Relaxed structures: Pb3CdS4

Films of Pb3CdS4 with (11-20) faces were cut to different thicknesses. Each has the bulk's composition, and bare surfaces. Indices refer to the conventional cell of the ordered crystal (R-3m). The in-plane lattice was held at the bulk's, and all atoms relaxed.

The (11-20) surface of Pb3CdS4 (R-3m), 4.1 Å film, relaxed in PBEsol (Quantum ESPRESSO):
16
Lattice="13.5175 -0.0004 0 -1.2339 6.9658 0 0 0 15.0438" pbc="T T F"
Pb 6.759 0 6.435
Pb 3.029 1.708 6.528
Pb 9.255 5.258 6.528
S 11.624 1.32 6.576
S 0.66 5.646 6.576
S 7.976 2.7 6.833
S 4.307 4.265 6.833
Cd -0.617 3.483 7.354
Cd 0 0 7.69
S 4.924 0.782 8.211
S 7.359 6.183 8.211
Pb 9.871 1.775 8.515
S 1.277 2.163 8.468
S 11.007 4.803 8.468
Pb 2.412 5.191 8.515
Pb 6.142 3.483 8.609

The (11-20) surface of Pb3CdS4 (R-3m), 6.1 Å film, relaxed in PBEsol (Quantum ESPRESSO):
24
Lattice="13.5175 -0.0004 0 -1.2339 6.9658 0 0 0 17.0876" pbc="T T F"
Pb 3.23 2.008 6.481
S 7.986 2.587 6.512
S 4.298 4.379 6.512
Pb 9.054 4.958 6.481
Pb 6.759 0 6.598
S 12.107 1.247 6.611
S 0.177 5.719 6.611
Cd -0.617 3.483 6.797
Cd 0 0 8.544
S 4.936 0.821 8.544
Pb 10.152 1.772 8.544
S 1.551 2.374 8.544
Pb 6.142 3.483 8.544
S 10.733 4.591 8.544
Pb 2.132 5.194 8.544
S 7.348 6.145 8.544
Cd -0.617 3.483 10.29
Pb 6.759 0 10.489
S 12.107 1.247 10.477
S 0.177 5.719 10.477
Pb 3.23 2.008 10.607
S 7.986 2.587 10.576
S 4.298 4.379 10.576
Pb 9.054 4.958 10.607

The (11-20) surface of Pb3CdS4 (R-3m), 8.2 Å film, relaxed in PBEsol (Quantum ESPRESSO):
32
Lattice="13.5175 -0.0004 0 -1.2339 6.9658 0 0 0 19.1314" pbc="T T F"
S 11.71 1.336 6.337
S 0.573 5.63 6.337
Pb 6.759 0 6.393
Pb 3.107 1.77 6.385
Pb 9.177 5.195 6.385
S 7.975 2.7 6.533
S 4.309 4.266 6.533
Cd -0.617 3.483 7.005
Cd 0 0 7.455
S 4.9 0.772 8.184
S 7.384 6.193 8.184
Pb 9.937 1.874 8.336
S 1.279 2.211 8.287
S 11.005 4.754 8.287
Pb 2.347 5.092 8.336
Pb 6.142 3.483 8.383
Pb 6.759 0 10.748
S 11.622 1.271 10.844
Pb 2.963 1.609 10.795
Pb 9.32 5.357 10.795
S 0.662 5.694 10.844
S 8.001 2.71 10.947
S 4.283 4.255 10.947
Cd -0.617 3.483 11.677
Cd 0 0 12.127
S 4.926 0.783 12.598
S 7.358 6.183 12.598
Pb 9.794 1.713 12.746
Pb 6.142 3.483 12.738
Pb 2.49 5.253 12.746
S 1.19 2.147 12.794
S 11.093 4.819 12.794

The (11-20) surface of Pb3CdS4 (R-3m), 10.2 Å film, relaxed in PBEsol (Quantum ESPRESSO):
40
Lattice="13.5175 -0.0004 0 -1.2339 6.9658 0 0 0 21.1752" pbc="T T F"
Pb 6.759 0 6.34
Pb 3.072 1.895 6.495
S 8.113 2.643 6.457
S 4.17 4.322 6.457
Pb 9.212 5.071 6.495
S 12.041 1.235 6.638
S 0.243 5.731 6.638
Cd -0.617 3.483 6.973
S 4.995 0.797 8.223
S 7.289 6.169 8.223
Pb 10.001 1.777 8.42
Pb 6.142 3.483 8.35
Pb 2.283 5.189 8.42
Cd 0 0 8.46
S 1.411 2.405 8.578
S 10.873 4.561 8.578
Pb 6.759 0 10.588
S 12.095 1.15 10.588
Pb 3.202 1.834 10.588
S 7.946 2.629 10.588
Cd -0.617 3.483 10.588
S 4.337 4.337 10.588
Pb 9.082 5.132 10.588
S 0.188 5.816 10.588
S 1.411 2.405 12.597
S 10.873 4.561 12.597
Cd 0 0 12.715
Pb 10.001 1.777 12.755
Pb 6.142 3.483 12.825
Pb 2.283 5.189 12.755
S 4.995 0.797 12.952
S 7.289 6.169 12.952
Cd -0.617 3.483 14.202
S 12.041 1.235 14.537
S 0.243 5.731 14.537
Pb 3.072 1.895 14.68
S 8.113 2.643 14.718
S 4.17 4.322 14.718
Pb 9.212 5.071 14.68
Pb 6.759 0 14.835
